Ti2CSi (Imm2)

The starting structure is that of TiSi (Pmm2), with half of the Si replaced by C in one ordered arrangement.

Structure relaxed by PBEsol in the program GPAW. Relaxed separately: the machine-learned potential PET-OMAD-S.

Computing times, on virtual CPUs of a shared server
Method | k-points | One run
PBEsol (GPAW) | 15×15×15 | 4.5 min on 8 CPUs
PET-OMAD-S | n/a | under 1 s on 1 CPU
One run is the wall time to compute the 4-atom cell from scratch, at fixed geometry with those k-points, plus any analysis of its bands, orbitals and charges, which differs between methods.

The density of states is a broadened average over interpolated bands, and can be 20% or more from the value at the Fermi level itself. The formation energy's elemental references include diamond-cubic C. The Fermi velocity is from interpolated bands, which at times puts it 10 to 20% too low.

Orthorhombic, Imm2 (No. 44), with a = 2.941 Å, b = 7.033 Å, c = 4.655 Å
C 2b (1/2, 0, 0.220)
Si 2a (0, 0, 0.503)
Ti 4d (0, 0.191, 0.990)

Property | Method and value
Formation energy (eV/atom) | PBEsol gives −0.505, PET-OMAD-S gives −0.565
Volume per atom (Å³) | PBEsol gives 12.03, PET-OMAD-S gives 12.00
Bulk modulus (GPa) | PET-OMAD-S gives 187
Density of states at E_F (states/eV per atom) | PBEsol gives 0.89
Mean Fermi velocity (10⁵ m/s) | PBEsol gives 2.1

It has no band gap in PBEsol, and the states at the Fermi level are mainly Ti d.

At 0 K, PET-OMAD-S finds no imaginary vibration in a supercell of 32 atoms.